Crystal record: Mn5Pt (Pmmm)

Mn5Pt was built from Fe5Co (P2/m) by replacing Fe by Mn, then replacing Co by Pt.

VASP relaxed the cell in r2SCAN, with PBE PAW potentials (Mn_pv, Pt), a 500 eV cutoff, Gaussian smearing of 0.1 eV. That geometry also served for RPA@r2SCAN (VASP). A copy was also relaxed with PBEsol (VASP).

Computing times, on virtual CPUs of a shared Intel Xeon server
Method | k-points | One run
r2SCAN (VASP) | 16×10×6 | not given
r2SCAN (GPAW) | 16×10×6 | 4.9 min on 8 CPUs
PBEsol (VASP) | 16×10×6 | not given
TPSS (VASP) | 16×10×6 | not given
TASK (VASP) | 16×10×6 | not given
RPA@r2SCAN (VASP) | n/a | not given
PBEsol+DMFT (w2dynamics) | 16×10×6 | not given
One run is the wall time to compute the 6-atom cell from scratch, at fixed geometry with those k-points, plus any analysis of its bands, orbitals and charges, which differs between methods. The RPA's time for a cell covers about twenty starts of its program, on the primitive cell and several k-meshes, which count as one run. DMFT's k-points and times are for primitive cells, which can have fewer atoms, and one run covers its bands and all the iterations of its loop.

The properties listed below are for a state with no moment on Mn. The formation energy's elemental references include antiferromagnetic fcc Mn. The RPA's numerical error is about 5 meV per atom in a crystal with a clear gap and 15 in one without, or at times three times that, so it doesn't resolve smaller differences. Its formation energies count from magnetic elements whose own energies can be 0.1 to 0.2 eV per atom off. The density of states is a broadened average over interpolated bands, and can be 20% or more from the value at the Fermi level itself. A review of the runs doubts the formation energy from r2SCAN (VASP), as a missing or small moment may come from starting with too little spin, or none.

data_Mn5Pt
_symmetry_space_group_name_H-M 'Pmmm'
_symmetry_Int_Tables_number 47
_cell_length_a 2.532
_cell_length_b 3.923
_cell_length_c 6.857
_cell_angle_alpha 90
_cell_angle_beta 90
_cell_angle_gamma 90
loop_
_atom_site_label
_atom_site_fract_x
_atom_site_fract_y
_atom_site_fract_z
Mn1 0 0 0
Mn2 0.5 0 0.3168
Mn3 0.5 0.5 0.1563
Pt1 0 0.5 0.5

At 0 K, the machine-learned potential SevenNet-l3i5 finds no imaginary vibration in a supercell of 48 atoms. In r2SCAN it is unstable against its elements.

Property | Method and value
Formation energy (eV/atom) | r2SCAN gives 0.419, PBEsol gives −0.018, RPA@r2SCAN gives 0.013
Volume per atom (Å³) | r2SCAN gives 11.35, PBEsol gives 11.21
Density of states at E_F (states/eV per atom) | r2SCAN gives 0.91, PBEsol gives 0.98

It has no band gap in r2SCAN, and the states at the Fermi level are mainly Mn d. The machine-learned potential SevenNet-l3i5 disagrees on the volume per atom, giving 12.33 Å³. Dynamical mean-field theory (PBEsol+DMFT in w2dynamics; U = 6 eV and J = 0.76 eV on Mn d) describes the paramagnet at 600 K. Such results depend on U and J. The paramagnet is a Fermi liquid. It has a mass enhancement of 1.7 and unscreened d moments of up to 0.7 μB.